Relaxed structures: Pb4TeSSe2

Films of Pb4TeSSe2 with (110) faces were cut to different thicknesses. Each has the bulk's composition, and bare surfaces. Indices refer to the conventional cell of the ordered crystal (P4mm). The in-plane lattice was held at the bulk's, and all atoms relaxed.

The (110) surface of Pb4TeSSe2 (P4mm), 6.1 Å film, relaxed in PBEsol:
16
Lattice="12.4251 0 0 0 6.1406 0 0 0 16.0707" pbc="T T F"
Te 10.829 3.838 6.22
Pb 4.7 0.768 6.646
Se 7.713 0.768 6.635
Pb 1.633 3.838 6.664
Se 4.615 3.838 6.652
Pb 7.687 3.838 6.658
S 1.491 0.768 6.766
Pb 11.033 0.768 6.822
Pb 11.033 3.838 9.249
S 1.491 3.838 9.304
Pb 1.633 0.768 9.407
Se 4.615 0.768 9.419
Pb 7.687 0.768 9.413
Pb 4.7 3.838 9.425
Se 7.713 3.838 9.435
Te 10.829 0.768 9.85

The (110) surface of Pb4TeSSe2 (P4mm), 9.2 Å film, relaxed in PBEsol:
24
Lattice="12.4251 0 0 0 6.1406 0 0 0 19.1414" pbc="T T F"
Te 10.754 3.838 6.392
Pb 11.26 0.768 6.514
Pb 4.752 0.768 6.632
Se 7.577 0.768 6.595
Se 4.542 3.838 6.59
S 1.524 0.768 6.706
Pb 7.696 3.838 6.659
Pb 1.692 3.838 6.779
Pb 1.601 0.768 9.571
Se 4.579 0.768 9.571
Pb 7.658 0.768 9.571
Te 10.791 0.768 9.571
S 1.523 3.838 9.571
Pb 4.673 3.838 9.571
Se 7.721 3.838 9.571
Pb 10.958 3.838 9.571
S 1.524 0.768 12.435
Pb 1.692 3.838 12.363
Pb 4.752 0.768 12.51
Se 7.577 0.768 12.546
Pb 7.696 3.838 12.483
Pb 11.26 0.768 12.627
Se 4.542 3.838 12.552
Te 10.754 3.838 12.75

The (110) surface of Pb4TeSSe2 (P4mm), 12.3 Å film, relaxed in PBEsol:
32
Lattice="12.4251 0 0 0 6.1406 0 0 0 22.2121" pbc="T T F"
Te 10.82 3.838 6.129
Pb 4.739 0.768 6.649
Se 7.663 0.768 6.604
Pb 11.132 0.768 6.641
Se 4.607 3.838 6.606
Pb 7.697 3.838 6.648
Pb 1.654 3.838 6.73
S 1.501 0.768 6.796
Pb 11.012 3.838 9.249
S 1.494 3.838 9.42
Pb 1.612 0.768 9.509
Se 4.596 0.768 9.489
Pb 7.67 0.768 9.458
Pb 4.688 3.838 9.463
Se 7.714 3.838 9.479
Te 10.803 0.768 9.674
Te 10.803 3.838 12.538
Pb 4.688 0.768 12.749
Se 7.714 0.768 12.733
Pb 1.612 3.838 12.703
Se 4.596 3.838 12.723
S 1.494 0.768 12.793
Pb 7.67 3.838 12.754
Pb 11.012 0.768 12.963
S 1.501 3.838 15.417
Pb 1.654 0.768 15.482
Se 4.607 0.768 15.606
Pb 7.697 0.768 15.564
Pb 4.739 3.838 15.563
Se 7.663 3.838 15.608
Pb 11.132 3.838 15.571
Te 10.82 0.768 16.083

The (110) surface of Pb4TeSSe2 (P4mm), 15.4 Å film, relaxed in PBEsol:
40
Lattice="12.4251 0 0 0 6.1406 0 0 0 25.2828" pbc="T T F"
Te 10.788 3.838 6.266
Pb 11.264 0.768 6.481
Se 7.609 0.768 6.621
Se 4.572 3.838 6.633
Pb 4.742 0.768 6.661
Pb 7.698 3.838 6.688
S 1.554 0.768 6.808
Pb 1.682 3.838 6.855
Pb 10.994 3.838 9.4
Pb 7.656 0.768 9.524
Te 10.785 0.768 9.48
Pb 4.681 3.838 9.545
Pb 1.61 0.768 9.603
Se 4.583 0.768 9.551
S 1.515 3.838 9.605
Se 7.72 3.838 9.559
S 1.5 0.768 12.641
Pb 4.722 0.768 12.641
Se 7.599 0.768 12.641
Pb 11.167 0.768 12.641
Pb 1.637 3.838 12.641
Se 4.548 3.838 12.641
Pb 7.665 3.838 12.641
Te 10.76 3.838 12.641
Pb 1.61 0.768 15.68
Se 4.583 0.768 15.731
S 1.515 3.838 15.678
Pb 4.681 3.838 15.738
Se 7.72 3.838 15.724
Pb 7.656 0.768 15.759
Te 10.785 0.768 15.803
Pb 10.994 3.838 15.883
Pb 1.682 3.838 18.428
S 1.554 0.768 18.474
Pb 4.742 0.768 18.622
Pb 7.698 3.838 18.595
Se 7.609 0.768 18.662
Se 4.572 3.838 18.65
Pb 11.264 0.768 18.802
Te 10.788 3.838 19.016
